Crystal record: TiWSeS (P3m1)

This crystal was modelled from TiMoSeS (P3m1; itself made from VSe by substitution) by replacing Mo by W.

How was it computed?
PBEsol: plane-wave DFT (Quantum ESPRESSO), gave the structure
PET-OMAD-S: machine-learned potential, relaxed for itself
r2SCAN: meta-GGA DFT (VASP), relaxed for itself

Computing times, on virtual CPUs of a shared server
Method | k-points | One run
PBEsol (Quantum ESPRESSO) | 12×12×5 | 83 s on 4 CPUs
r2SCAN (VASP) | 12×12×5 | not given
PET-OMAD-S | n/a | under 1 s on 1 CPU
One run is the wall time to compute the 4-atom cell from scratch, at fixed geometry with those k-points, plus any analysis of its bands, orbitals and charges, which differs between methods.

A machine-learned potential finds that this structure, once disturbed, distorts and gains at least 38 meV per atom. The density of states is a broadened average over interpolated bands, and can be 20% or more from the value at the Fermi level itself. The formation energy's elemental references include the S8 molecule.

What does the calculation predict?
Property | PBEsol | PET-OMAD-S | r2SCAN
Formation energy (eV/atom) | −0.630 | −0.658 | −0.543
Volume per atom (Å³) | 15.11 | 15.03 | 15.55
Bulk modulus (GPa) | n/a | 171 | n/a
Density of states within 0.4 eV of E_F (states/eV per atom) | 0.67 | n/a | 0.67

It has no band gap in PBEsol, and the states at the Fermi level are mainly Ti d and W d. The tight-binding model GFN1-xTB has no result, as it relaxes the crystal to another structure.

What is known of its stability?
At 0 K, local-orbital PBE in the program CP2K finds no imaginary vibration at the zone centre, though PET-OMAD-S finds it unstable, with imaginary vibration in a supercell of 16 atoms (down to 77i cm⁻¹).

Where are the atoms?
{"space_group": "P3m1 (No. 156)", "abc_angstrom": [3.239, 3.239, 6.652], "angles": [90, 90, 120], "sites": [["S", "1c", 0.6667, 0.3333, 0.747], ["Ti", "1a", 0, 0, 0.5179], ["Se", "1b", 0.3333, 0.6667, 0.2545], ["W", "1a", 0, 0, 0.9807]]}